Relaxed structures: HfZr2TiO8

In HfZr2TiO8, every Hf atom was replaced by Si or Ge. Each began in the structure of HfZr2TiO8, and the atoms and the lattice relaxed within its symmetry.

HfZr2TiO8 (Pmm2), unstable to distortion according to a learned potential, relaxed in LDA (VASP):
{"group": "Pmm2", "cell": {"a": 3.503, "b": 7.011, "c": 5.096}, "sites": [["Hf", "1a", 0, 0, 0.9933], ["O", "1c", 0.5, 0, 0.2853], ["O", "1c", 0.5, 0, 0.7903], ["O", "1d", 0.5, 0.5, 0.308], ["O", "1d", 0.5, 0.5, 0.8307], ["O", "2g", 0, 0.2518, 0.7032], ["O", "2g", 0, 0.2593, 0.1892], ["Ti", "1b", 0, 0.5, 0.008], ["Zr", "2h", 0.5, 0.251, 0.4999]]}

GeZr2TiO8 (Pmm2), unstable to distortion according to a learned potential, relaxed in LDA (VASP):
{"group": "Pmm2", "cell": {"a": 3.415, "b": 6.969, "c": 5.159}, "sites": [["Ge", "1a", 0, 0, 0.0228], ["O", "1c", 0.5, 0, 0.3271], ["O", "1c", 0.5, 0, 0.8392], ["O", "1d", 0.5, 0.5, 0.2875], ["O", "1d", 0.5, 0.5, 0.8212], ["O", "2g", 0, 0.2403, 0.1685], ["O", "2g", 0, 0.2731, 0.6927], ["Ti", "1b", 0, 0.5, 0.9849], ["Zr", "2h", 0.5, 0.2548, 0.4974]]}

GeZr2TiO8 (Pmm2), held on the lattice of HfZr2TiO8, relaxed in LDA (VASP):
{"group": "Pmm2", "cell": {"a": 3.503, "b": 7.011, "c": 5.096}, "sites": [["Ge", "1a", 0, 0, 0.0267], ["O", "1c", 0.5, 0, 0.3293], ["O", "1c", 0.5, 0, 0.8383], ["O", "1d", 0.5, 0.5, 0.2869], ["O", "1d", 0.5, 0.5, 0.8195], ["O", "2g", 0, 0.2394, 0.1701], ["O", "2g", 0, 0.2794, 0.6895], ["Ti", "1b", 0, 0.5, 0.9798], ["Zr", "2h", 0.5, 0.2557, 0.5001]]}
